Tetragonal HfTi2Ru3 from first principles

HfTi2Ru3 was modelled from ZrTi2Ru3 (P4/mmm) by replacing Zr by Hf.

The geometry is from r2SCAN (our DFT code, 500 eV cutoff) under symmetry constraints. Values from the hybrid HSE06 (our DFT code), PBEsol (our DFT code) and the machine-learned potential PET-OMAD-S follow a separate relaxation.

Computing times, on virtual CPUs of a shared AMD EPYC server
Method | k-points | One run
r2SCAN (our DFT code) | 11×11×4 | 42 s on 1 CPU
PBEsol (our DFT code) | 11×11×4 | 25 s on 1 CPU
revTPSS (VASP) | 11×11×4 | not given
OFR2 (VASP) | 11×11×4 | not given
HSE06 (our DFT code) | 9×9×3 | 29 s on 4 CPUs
PET-OMAD-S | n/a | under 1 s on 1 CPU
One run is the wall time to compute the 6-atom cell from scratch, at fixed geometry with those k-points, plus any analysis of its bands, orbitals and charges, which differs between methods.

HSE06 tends to make a metal's bands too wide and its moments too large, so a GGA is often nearer to measurement. The density of states is a broadened average over interpolated bands, and can be 20% or more from the value at the Fermi level itself.

The crystal is tetragonal (P4/mmm). Its primitive cell in extended XYZ format, in Å:
6
Lattice="3.1243 0 0 0 3.1243 0 0 0 9.367" pbc="T T T"
Ti 0 0 3.166
Ti 0 0 6.201
Hf 0 0 0
Ru 1.562 1.562 4.683
Ru 1.562 1.562 1.658
Ru 1.562 1.562 7.709

Formation energy (eV/atom): r2SCAN gives −0.827, HSE06 gives −0.979, PBEsol gives −0.733, PET-OMAD-S gives −0.732
Volume per atom (Å³): r2SCAN gives 15.24, HSE06 gives 15.13, PBEsol gives 14.94, PET-OMAD-S gives 14.92
Bulk modulus (GPa): HSE06 gives 231, PBEsol gives 225, PET-OMAD-S gives 202
Density of states at E_F (states/eV per atom): r2SCAN gives 0.22, HSE06 gives 0.16, PBEsol gives 0.25
Shear modulus (GPa): HSE06 gives 127, PBEsol gives 107, PET-OMAD-S gives 98
Debye temperature from elasticity (K): HSE06 gives 465, PBEsol gives 426, PET-OMAD-S gives 409
Highest phonon at Γ (cm⁻¹): r2SCAN gives 359, HSE06 gives 383, PBEsol gives 351, PET-OMAD-S gives 358

It has no band gap in r2SCAN, and the states at the Fermi level are mainly Ti d and Ru d. It has none in HSE06 either.

At 0 K, r2SCAN finds no imaginary vibration at the zone centre.